Relaxed structures: Pt2PdNiGe4

A uniaxial stress strained Pt2PdNiGe4 along [001]. Positive strain is tensile. Indices refer to the conventional cell of the ordered crystal (Pm). The atoms and the rest of the lattice relaxed, so that the only stress is the imposed one.

Pt2PdNiGe4 (Pm), relaxed in PBEsol (VASP):
{"group": "Pm", "cell": {"a": 5.619, "b": 3.618, "c": 6.049, "beta": 90.16}, "sites": [["Ge", "1a", 0.1759, 0, 0.401], ["Ge", "1a", 0.6983, 0, 0.0964], ["Ge", "1b", 0.3074, 0.5, 0.9216], ["Ge", "1b", 0.8241, 0.5, 0.5768], ["Ni", "1b", 0.9956, 0.5, 0.1933], ["Pd", "1a", 0.501, 0, 0.6891], ["Pt", "1a", 0.0038, 0, 0.815], ["Pt", "1b", 0.4939, 0.5, 0.3067]]}

Pt2PdNiGe4 (Pm), relaxed in PBE (SIESTA):
{"group": "Pm", "cell": {"a": 5.743, "b": 3.676, "c": 6.164, "beta": 90.16}, "sites": [["Ge", "1a", 0.177, 0, 0.4007], ["Ge", "1a", 0.6986, 0, 0.0965], ["Ge", "1b", 0.3061, 0.5, 0.9214], ["Ge", "1b", 0.8241, 0.5, 0.5769], ["Ni", "1b", 0.9953, 0.5, 0.1935], ["Pd", "1a", 0.5007, 0, 0.689], ["Pt", "1a", 0.0035, 0, 0.8156], ["Pt", "1b", 0.4947, 0.5, 0.3064]]}

Pt2PdNiGe4 (Pm), -1.5% uniaxial strain along [001], relaxed in PBEsol (VASP):
{"group": "Pm", "cell": {"a": 5.641, "b": 3.641, "c": 5.959, "beta": 90.13}, "sites": [["Ge", "1a", 0.1754, 0, 0.3989], ["Ge", "1a", 0.697, 0, 0.0983], ["Ge", "1b", 0.3073, 0.5, 0.919], ["Ge", "1b", 0.825, 0.5, 0.5786], ["Ni", "1b", 0.9952, 0.5, 0.1927], ["Pd", "1a", 0.5019, 0, 0.6889], ["Pt", "1a", 0.0048, 0, 0.8163], ["Pt", "1b", 0.4933, 0.5, 0.3074]]}

Pt2PdNiGe4 (Pm), -1.5% uniaxial strain along [001], relaxed in PBE (SIESTA):
{"group": "Pm", "cell": {"a": 5.765, "b": 3.705, "c": 6.07, "beta": 90.09}, "sites": [["Ge", "1a", 0.1761, 0, 0.3984], ["Ge", "1a", 0.6975, 0, 0.0993], ["Ge", "1b", 0.3065, 0.5, 0.918], ["Ge", "1b", 0.8248, 0.5, 0.5792], ["Ni", "1b", 0.9956, 0.5, 0.1929], ["Pd", "1a", 0.5014, 0, 0.6883], ["Pt", "1a", 0.0043, 0, 0.8168], ["Pt", "1b", 0.4937, 0.5, 0.3072]]}

Pt2PdNiGe4 (Pm), -3% uniaxial strain along [001], relaxed in PBEsol (VASP):
{"group": "Pm", "cell": {"a": 5.661, "b": 3.669, "c": 5.868, "beta": 90.1}, "sites": [["Ge", "1a", 0.1749, 0, 0.3966], ["Ge", "1a", 0.6959, 0, 0.1005], ["Ge", "1b", 0.3072, 0.5, 0.9159], ["Ge", "1b", 0.8257, 0.5, 0.5809], ["Ni", "1b", 0.995, 0.5, 0.1922], ["Pd", "1a", 0.5028, 0, 0.6885], ["Pt", "1a", 0.0058, 0, 0.8175], ["Pt", "1b", 0.4928, 0.5, 0.3079]]}

Pt2PdNiGe4 (Pm), -3% uniaxial strain along [001], relaxed in PBE (SIESTA):
{"group": "Pm", "cell": {"a": 5.786, "b": 3.733, "c": 5.978, "beta": 90.07}, "sites": [["Ge", "1a", 0.1759, 0, 0.3964], ["Ge", "1a", 0.6967, 0, 0.1016], ["Ge", "1b", 0.306, 0.5, 0.9147], ["Ge", "1b", 0.8252, 0.5, 0.5815], ["Ni", "1b", 0.9956, 0.5, 0.192], ["Pd", "1a", 0.5025, 0, 0.6886], ["Pt", "1a", 0.0052, 0, 0.8176], ["Pt", "1b", 0.4929, 0.5, 0.3076]]}

Pt2PdNiGe4 (Pm), -4.5% uniaxial strain along [001], relaxed in PBEsol (VASP):
{"group": "Pm", "cell": {"a": 5.681, "b": 3.698, "c": 5.777, "beta": 90.07}, "sites": [["Ge", "1a", 0.1745, 0, 0.3939], ["Ge", "1a", 0.6949, 0, 0.1029], ["Ge", "1b", 0.3069, 0.5, 0.9126], ["Ge", "1b", 0.8264, 0.5, 0.5833], ["Ni", "1b", 0.9948, 0.5, 0.1918], ["Pd", "1a", 0.5036, 0, 0.6883], ["Pt", "1a", 0.0067, 0, 0.8188], ["Pt", "1b", 0.4922, 0.5, 0.3084]]}

Pt2PdNiGe4 (Pm), -4.5% uniaxial strain along [001], relaxed in PBE (SIESTA):
{"group": "Pm", "cell": {"a": 5.818, "b": 3.752, "c": 5.885, "beta": 90.02}, "sites": [["Ge", "1a", 0.176, 0, 0.3938], ["Ge", "1a", 0.6956, 0, 0.1031], ["Ge", "1b", 0.3057, 0.5, 0.9127], ["Ge", "1b", 0.8262, 0.5, 0.583], ["Ni", "1b", 0.9944, 0.5, 0.1915], ["Pd", "1a", 0.5035, 0, 0.6889], ["Pt", "1a", 0.0063, 0, 0.8188], ["Pt", "1b", 0.4923, 0.5, 0.3083]]}

Pt2PdNiGe4 (Pm), -4.5% uniaxial strain along [001], other dimensions held, relaxed in PBEsol (VASP):
{"group": "Pm", "cell": {"a": 5.619, "b": 3.618, "c": 5.777, "beta": 90.15}, "sites": [["Ge", "1a", 0.1719, 0, 0.3961], ["Ge", "1a", 0.6945, 0, 0.1008], ["Ge", "1b", 0.3099, 0.5, 0.9155], ["Ge", "1b", 0.8277, 0.5, 0.5801], ["Ni", "1b", 0.9927, 0.5, 0.1899], ["Pd", "1a", 0.5053, 0, 0.688], ["Pt", "1a", 0.0081, 0, 0.8194], ["Pt", "1b", 0.4899, 0.5, 0.3101]]}

Pt2PdNiGe4 (Pm), -4.5% uniaxial strain along [001], other dimensions held, relaxed in PBE (SIESTA):
{"group": "Pm", "cell": {"a": 5.742, "b": 3.677, "c": 5.885, "beta": 90.15}, "sites": [["Ge", "1a", 0.1725, 0, 0.3957], ["Ge", "1a", 0.6951, 0, 0.1015], ["Ge", "1b", 0.3093, 0.5, 0.9153], ["Ge", "1b", 0.8271, 0.5, 0.5802], ["Ni", "1b", 0.9929, 0.5, 0.1903], ["Pd", "1a", 0.5049, 0, 0.6874], ["Pt", "1a", 0.0076, 0, 0.8197], ["Pt", "1b", 0.4904, 0.5, 0.3099]]}
